Relaxed structures: MgGeO3

One point defect at a time was put into MgGeO3: O vacancy (site 3 of 6); Mg vacancy (6-fold site). The perfect cell has 30 atoms. Its lattice was held, and the atoms relaxed.

MgGeO3 (P1), relaxed in PBE (GPAW):
30
Lattice="-1.4424 -3.0069 5.9106 -6.3436 -4.5104 0.0135 6.3436 -4.5104 -0.0135" pbc="T T T"
O 2.075 -6.014 0.493
O -4.269 -4.51 0.507
O 2.075 -3.007 0.493
Mg -1.484 -6.015 1.237
Mg 4.859 -4.511 1.223
Mg -1.484 -3.008 1.237
O -0.438 -7.518 1.529
O -0.438 -4.511 1.529
O -0.438 -1.504 1.529
Mg 1.426 -7.517 1.786
Mg -4.918 -6.013 1.799
Mg 1.426 -4.51 1.786
O -2.912 -6.014 2.715
O 3.432 -4.51 2.701
O -2.912 -3.007 2.715
O 1.359 -9.021 3.498
O -4.984 -7.517 3.511
O 1.359 -6.014 3.498
Ge -3.118 -7.517 3.987
Ge 3.225 -6.014 3.974
Ge -3.118 -4.51 3.987
O -0.953 -10.524 4.406
O -0.953 -7.517 4.406
O -0.953 -4.51 4.406
Ge 0.053 -9.02 4.755
Ge -6.291 -7.517 4.768
Ge 0.053 -6.013 4.755
O -3.219 -9.021 5.147
O 3.125 -7.517 5.133
O -3.219 -6.014 5.147

A neutral O vacancy (site 3 of 6) in MgGeO3 (P1), 30-atom cell, relaxed in PBE (GPAW):
29
Lattice="-1.4424 -3.0069 5.9106 -6.3436 -4.5104 0.0135 6.3436 -4.5104 -0.0135" pbc="T T T"
O 1.982 -5.975 0.447
O -4.31 -4.508 0.469
O 2.065 -3.035 0.454
Mg -1.45 -6.017 1.253
Mg 4.863 -4.52 1.271
Mg -1.493 -2.994 1.258
Mg 1.442 -7.446 1.634
O -0.412 -1.505 1.58
O -0.442 -7.535 1.656
Mg -4.875 -6.07 1.68
O -0.473 -4.491 1.651
Mg 1.42 -4.527 1.758
O -2.968 -5.945 2.72
O 3.419 -4.515 2.729
O -2.979 -3.074 2.723
O -4.966 -7.478 3.511
O 1.372 -6.052 3.504
Ge -3.077 -7.524 4.032
Ge 3.258 -6.011 4.021
Ge -2.877 -4.509 4.02
O -1.06 -10.551 4.421
O -1.072 -7.491 4.442
O -0.958 -4.517 4.422
Ge 0.29 -9.011 4.568
Ge -6.313 -7.464 4.716
Ge 0.033 -6.078 4.714
O -3.272 -9.023 5.189
O 3.111 -7.561 5.153
O -3.251 -5.968 5.159

A neutral Mg vacancy (6-fold site) in MgGeO3 (P1), 30-atom cell, spin-polarized, relaxed in PBE (GPAW):
29
Lattice="-1.4424 -3.0069 5.9106 -6.3436 -4.5104 0.0135 6.3436 -4.5104 -0.0135" pbc="T T T"
O 2.244 -5.923 0.498
O -3.924 -4.763 0.451
O 1.947 -3.057 0.598
Mg -1.856 -5.855 1.08
Mg 4.697 -4.472 1.171
Mg -1.693 -2.914 1.186
O -0.65 -7.356 1.466
O -0.569 -4.46 1.494
O -0.486 -1.44 1.451
Mg 1.369 -4.68 1.831
Mg -4.925 -5.912 1.851
O -2.883 -6.015 2.735
O 3.438 -4.542 2.678
O -2.756 -3.003 2.825
O 1.391 -9.115 3.518
O -4.939 -7.53 3.459
O 1.334 -5.911 3.592
Ge -3.075 -7.533 3.932
Ge 3.166 -6.053 3.936
Ge -3.134 -4.486 3.981
O -0.899 -7.562 4.346
O -0.915 -4.499 4.437
O -0.828 -10.583 4.541
Ge 0.151 -9.053 4.816
Ge -6.144 -7.561 4.816
Ge 0.035 -6.037 4.826
O -3.079 -9.048 5.081
O -3.134 -6.035 5.128
O 3.055 -7.502 5.151
